Computed properties of Ni2AgIn (P-6m2)

This crystal was modelled from Pd2AgIn (P-6m2; itself made from In by substitution) by replacing Pd by Ni.

VASP relaxed the cell in PBEsol, with PBE PAW potentials (Ni, Ag, In_d), a 450 eV cutoff, Gaussian smearing of 0.1 eV. A copy was also relaxed with the machine-learned potential MACE-MPA-0.

Computing times, on virtual CPUs of a shared server
Method | k-points | One run
PBEsol (VASP) | 14×14×4 | 43 s on 1 CPU
r2SCAN (VASP) | 14×14×4 | 2.9 min on 1 CPU
MACE-MPA-0 | n/a | under 1 s on 1 CPU
One run is the wall time to compute the 4-atom cell from scratch, at fixed geometry with those k-points, plus any analysis of its bands, orbitals and charges, which differs between methods.

A machine-learned potential finds that this structure, once disturbed, distorts and gains at least 196 meV per atom. The properties listed below are for a state with no moment on Ni. The plasma energy is the unscreened one, from the bands' slopes on the Fermi surface, which was sampled on a fine grid of its own, and not on the k-mesh. It is not the plasmon's energy, which is shifted by transitions between bands. Among metals that have been measured, Drude fits to optical data mostly come within 10% of such values for simple and noble metals. They are up to about 40% lower for transition metals and their compounds, and lower still for strongly correlated ones. The mean over directions is a root mean square. The product ρλ of resistivity and mean free path follows from the Fermi surface alone, which was sampled on a fine grid of its own, and not on the k-mesh. It assumes one mean free path λ for all electrons, and gives neither ρ nor λ by itself. The smaller it is, the less resistivity a thin film's or wire's surfaces add. As a guide to real films it is rough: among metals that have been measured, fits to resistivity against thickness match it for some, and are larger for most, at times tenfold. The mean over directions is a harmonic one.

data_Ni2AgIn
_symmetry_space_group_name_H-M 'P-6m2'
_symmetry_Int_Tables_number 187
_cell_length_a 2.875
_cell_length_b 2.875
_cell_length_c 8.198
_cell_angle_alpha 90
_cell_angle_beta 90
_cell_angle_gamma 120
loop_
_atom_site_label
_atom_site_fract_x
_atom_site_fract_y
_atom_site_fract_z
Ni1 0.6667 0.3333 0.2469
Ag1 0.3333 0.6667 0.5
In1 0 0 0

Method | Formation energy (eV/atom) | Volume per atom (Å³) | Drude plasma energy (mean over directions), in eV | Resistivity times mean free path, ρλ (mean over directions), in 10⁻¹⁶ Ω m²
PBEsol | 0.232 | 14.67 | 5.14 | 9.2
MACE-MPA-0 | 0.241 | 15.47 | n/a | n/a

It has no band gap in PBEsol, and the states at the Fermi level are mainly Ni d. Local-orbital vdW-DF2 in the program SIESTA disagrees on the volume per atom, giving 17.50 Å³.

At 0 K, PBEsol finds no imaginary vibration at the zone centre, though MACE-MPA-0 finds it unstable, with imaginary vibration in a supercell of 64 atoms (down to 77i cm⁻¹). In PBEsol it is unstable against its elements.